Relaxed structures: Ni4Si3Ge

Biaxial strain was applied to Ni4Si3Ge in the (010) plane. Positive strain is tensile. Indices refer to the conventional cell of the ordered crystal (Pm). The atoms and the rest of the lattice relaxed, so that the only stress is the imposed one.

Ni4Si3Ge (Pm), -0.75% biaxial strain in the (010) plane, relaxed in PBE (VASP):
{"group": "Pm", "cell": {"a": 5.211, "b": 3.409, "c": 5.65, "beta": 90.05}, "sites": [["Ge", "1a", 0.8181, 0, 0.4121], ["Ni", "1a", 0.4878, 0, 0.695], ["Ni", "1a", 0.9941, 0, 0.8146], ["Ni", "1b", 0.0151, 0.5, 0.1808], ["Ni", "1b", 0.4987, 0.5, 0.3077], ["Si", "1a", 0.3202, 0, 0.0833], ["Si", "1b", 0.1845, 0.5, 0.5898], ["Si", "1b", 0.6815, 0.5, 0.9166]]}

Ni4Si3Ge (Pm), -1.5% biaxial strain in the (010) plane, relaxed in PBE (VASP):
{"group": "Pm", "cell": {"a": 5.171, "b": 3.444, "c": 5.607, "beta": 90.05}, "sites": [["Ge", "1a", 0.819, 0, 0.4094], ["Ni", "1a", 0.4872, 0, 0.6945], ["Ni", "1a", 0.9932, 0, 0.815], ["Ni", "1b", 0.0156, 0.5, 0.1804], ["Ni", "1b", 0.4997, 0.5, 0.3083], ["Si", "1a", 0.3209, 0, 0.0858], ["Si", "1b", 0.1838, 0.5, 0.5926], ["Si", "1b", 0.6806, 0.5, 0.914]]}

Ni4Si3Ge (Pm), -2.25% biaxial strain in the (010) plane, relaxed in PBE (VASP):
{"group": "Pm", "cell": {"a": 5.132, "b": 3.476, "c": 5.564, "beta": 90.05}, "sites": [["Ge", "1a", 0.8198, 0, 0.4067], ["Ni", "1a", 0.4866, 0, 0.6941], ["Ni", "1a", 0.9922, 0, 0.8154], ["Ni", "1b", 0.0161, 0.5, 0.18], ["Ni", "1b", 0.5007, 0.5, 0.3088], ["Si", "1a", 0.3216, 0, 0.0884], ["Si", "1b", 0.1832, 0.5, 0.5953], ["Si", "1b", 0.6798, 0.5, 0.9112]]}

Ni4Si3Ge (Pm), -2.25% biaxial strain in the (010) plane, relaxed in r2SCAN (VASP):
{"group": "Pm", "cell": {"a": 5.071, "b": 3.441, "c": 5.523, "beta": 90.04}, "sites": [["Ge", "1a", 0.8198, 0, 0.4082], ["Ni", "1a", 0.4874, 0, 0.6944], ["Ni", "1a", 0.9928, 0, 0.8145], ["Ni", "1b", 0.0149, 0.5, 0.1815], ["Ni", "1b", 0.501, 0.5, 0.3082], ["Si", "1a", 0.3216, 0, 0.0873], ["Si", "1b", 0.1831, 0.5, 0.5937], ["Si", "1b", 0.6796, 0.5, 0.9122]]}

Ni4Si3Ge (Pm), -2.25% biaxial strain in the (010) plane, other dimensions held, relaxed in PBE (VASP):
{"group": "Pm", "cell": {"a": 5.132, "b": 3.375, "c": 5.564, "beta": 90.05}, "sites": [["Ge", "1a", 0.8204, 0, 0.4108], ["Ni", "1a", 0.4864, 0, 0.6927], ["Ni", "1a", 0.992, 0, 0.8163], ["Ni", "1b", 0.0166, 0.5, 0.1793], ["Ni", "1b", 0.5007, 0.5, 0.31], ["Si", "1a", 0.3224, 0, 0.0845], ["Si", "1b", 0.1822, 0.5, 0.5912], ["Si", "1b", 0.6793, 0.5, 0.9153]]}
